Relaxed structures: Mo

One point defect at a time was put into pure Mo: Mo vacancy; O interstitial. The perfect cell has 54 atoms. Its lattice was held, and the atoms relaxed.

A neutral Mo vacancy in Mo (Im-3m), 54-atom cell, relaxed in PBEsol:
{"group": "Pm-3m", "cell": {"a": 9.387}, "sites": [["Mo", "1b", 0.5, 0.5, 0.5], ["Mo", "6e", 0, 0, 0.3303], ["Mo", "6f", 0.1659, 0.5, 0.5], ["Mo", "8g", 0.1654, 0.1654, 0.1654], ["Mo", "8g", 0.333, 0.333, 0.333], ["Mo", "12i", 0, 0.3328, 0.3328], ["Mo", "12j", 0.1667, 0.1667, 0.5]]}

A neutral O interstitial in Mo (Im-3m), 54-atom cell, relaxed in PBEsol:
{"group": "Amm2", "cell": {"a": 9.387, "b": 13.275, "c": 13.275}, "sites": [["Mo", "2a", 0, 0, 0.1699], ["Mo", "2a", 0, 0, 0.4997], ["Mo", "2a", 0, 0, 0.8333], ["Mo", "2b", 0.5, 0, 0.0062], ["Mo", "2b", 0.5, 0, 0.3335], ["Mo", "2b", 0.5, 0, 0.656], ["Mo", "4c", 0.1629, 0, 0.0043], ["Mo", "4c", 0.1658, 0, 0.6649], ["Mo", "4c", 0.1661, 0, 0.3333], ["Mo", "4c", 0.3025, 0, 0.84], ["Mo", "4c", 0.3326, 0, 0.4979], ["Mo", "4c", 0.3341, 0, 0.1681], ["Mo", "4d", 0, 0.166, 0.3344], ["Mo", "4d", 0, 0.1667, 0.6667], ["Mo", "4d", 0, 0.1669, 0.0015], ["Mo", "4e", 0.5, 0.1653, 0.8331], ["Mo", "4e", 0.5, 0.1675, 0.1677], ["Mo", "4e", 0.5, 0.1682, 0.4988], ["Mo", "8f", 0.1645, 0.169, 0.8343], ["Mo", "8f", 0.1667, 0.1667, 0.4999], ["Mo", "8f", 0.1668, 0.1669, 0.1674], ["Mo", "8f", 0.3313, 0.1674, 0.6658], ["Mo", "8f", 0.3326, 0.1666, 0.0012], ["Mo", "8f", 0.3342, 0.1668, 0.3334], ["O", "2b", 0.5, 0, 0.8057]]}
